Orthorhombic VMnAl2B2 from first principles

The starting structure is that of MoAlB (Cmcm), with Mo replaced by equal parts of V and Mn in one ordered arrangement.

Method
We optimised the atoms and lattice with plane-wave PBEsol in Quantum ESPRESSO, keeping the symmetry. We then ran r2SCAN (VASP) on the result. For comparison we relaxed it with the machine-learned potential PET-OMat-S.

Computing times, on virtual CPUs of a shared server
Method | k-points | One run
PBEsol (Quantum ESPRESSO) | 12×11×11 | 2.2 min on 8 CPUs
r2SCAN (VASP) | 12×11×11 | not given
PET-OMat-S | n/a | under 1 s on 1 CPU
One run is the wall time to compute the 6-atom cell from scratch, at fixed geometry with those k-points, plus any analysis of its bands, orbitals and charges, which differs between methods.

The density of states is a broadened average over interpolated bands, and can be 20% or more from the value at the Fermi level itself. The formation energy's elemental references include antiferromagnetic fcc Mn. Bulk VMnAl2B2 was computed with parallel spins. At its relaxed geometry under PBEsol, the lower of two antiparallel starts ends within 15 meV per magnetic atom, so the true order is left open.

Structure
data_VMnAl2B2
_symmetry_space_group_name_H-M 'Amm2'
_symmetry_Int_Tables_number 38
_cell_length_a 2.958
_cell_length_b 3.025
_cell_length_c 13.803
_cell_angle_alpha 90
_cell_angle_beta 90
_cell_angle_gamma 90
loop_
_atom_site_label
_atom_site_fract_x
_atom_site_fract_y
_atom_site_fract_z
B1 0 0 0.4666
B2 0.5 0 0.531
Al1 0.5 0 0.6935
Al2 0 0 0.3095
V1 0 0 0.0829
Mn1 0.5 0 0.9164

Properties
Property | PBEsol | PET-OMat-S | r2SCAN
Formation energy (eV/atom) | −0.481 | −0.443 | n/a
Spin moment per atom (μB) | 0.11 | n/a | 0.22
Volume per atom (Å³) | 10.29 | 10.57 | n/a
Bulk modulus (GPa) | n/a | 161 | n/a
Density of states at E_F (states/eV per atom) | 0.43 | n/a | 0.28

It has no band gap in PBEsol, and the states at the Fermi level are mainly Mn d and V d.

Stability
At 0 K, PET-OMat-S finds no imaginary vibration in a supercell of 24 atoms.